Relaxed structures: Pt2S3Te

In Pt2S3Te, every Pt atom was replaced by Ti, Zr or Hf. Each began in the structure of Pt2S3Te, and the atoms and the lattice relaxed within its symmetry.

Pt2S3Te (P3m1), relaxed in rev-vdW-DF2 (CP2K):
{"group": "P3m1", "cell": {"a": 3.698, "c": 10.22}, "sites": [["Pt", "1a", 0, 0, 0.5181], ["Pt", "1a", 0, 0, 0.9697], ["S", "1b", "1/3", "2/3", 0.6341], ["S", "1c", "2/3", "1/3", 0.4029], ["S", "1c", "2/3", "1/3", 0.8507], ["Te", "1b", "1/3", "2/3", 0.1245]]}

Zr2S3Te (P3m1), relaxed in r2SCAN+D3(BJ) (our DFT code):
{"group": "P3m1", "cell": {"a": 3.741, "c": 12.225}, "sites": [["S", "1b", "1/3", "2/3", 0.6236], ["S", "1c", "2/3", "1/3", 0.3926], ["S", "1c", "2/3", "1/3", 0.8666], ["Te", "1b", "1/3", "2/3", 0.1336], ["Zr", "1a", 0, 0, 0.5084], ["Zr", "1a", 0, 0, 0.9752]]}

Zr2S3Te (P3m1), relaxed in HSE06+D3(BJ) (our DFT code):
{"group": "P3m1", "cell": {"a": 3.68, "c": 11.763}, "sites": [["S", "1b", "1/3", "2/3", 0.6279], ["S", "1c", "2/3", "1/3", 0.3861], ["S", "1c", "2/3", "1/3", 0.8621], ["Te", "1b", "1/3", "2/3", 0.1403], ["Zr", "1a", 0, 0, 0.5074], ["Zr", "1a", 0, 0, 0.9763]]}

Hf2S3Te (P3m1), relaxed in rev-vdW-DF2 (CP2K):
{"group": "P3m1", "cell": {"a": 3.684, "c": 12.059}, "sites": [["Hf", "1a", 0, 0, 0.5098], ["Hf", "1a", 0, 0, 0.9736], ["S", "1b", "1/3", "2/3", 0.6271], ["S", "1c", "2/3", "1/3", 0.3918], ["S", "1c", "2/3", "1/3", 0.8626], ["Te", "1b", "1/3", "2/3", 0.1352]]}

Zr2S3Te (P3m1), held on the lattice of Pt2S3Te, relaxed in r2SCAN+D3(BJ) (our DFT code):
{"group": "P3m1", "cell": {"a": 3.669, "c": 10.3}, "sites": [["S", "1b", "1/3", "2/3", 0.6388], ["S", "1c", "2/3", "1/3", 0.376], ["S", "1c", "2/3", "1/3", 0.8502], ["Te", "1b", "1/3", "2/3", 0.1524], ["Zr", "1a", 0, 0, 0.509], ["Zr", "1a", 0, 0, 0.9737]]}

Zr2S3Te (P3m1), held on the lattice of Pt2S3Te, relaxed in rVV10 (our DFT code):
{"group": "P3m1", "cell": {"a": 3.751, "c": 10.219}, "sites": [["S", "1b", "1/3", "2/3", 0.6386], ["S", "1c", "2/3", "1/3", 0.3771], ["S", "1c", "2/3", "1/3", 0.8502], ["Te", "1b", "1/3", "2/3", 0.1526], ["Zr", "1a", 0, 0, 0.5098], ["Zr", "1a", 0, 0, 0.9717]]}

Zr2S3Te (P3m1), held on the lattice of Pt2S3Te, relaxed in HSE06+D3(BJ) (our DFT code) (doubtful: it relaxed to a cell whose proportions differ from the given one's by over 8%):
{"group": "P3m1", "cell": {"a": 3.654, "c": 9.406}, "sites": [["S", "1b", "1/3", "2/3", 0.6418], ["S", "1c", "2/3", "1/3", 0.3729], ["S", "1c", "2/3", "1/3", 0.8462], ["Te", "1b", "1/3", "2/3", 0.1574], ["Zr", "1a", 0, 0, 0.5102], ["Zr", "1a", 0, 0, 0.9715]]}
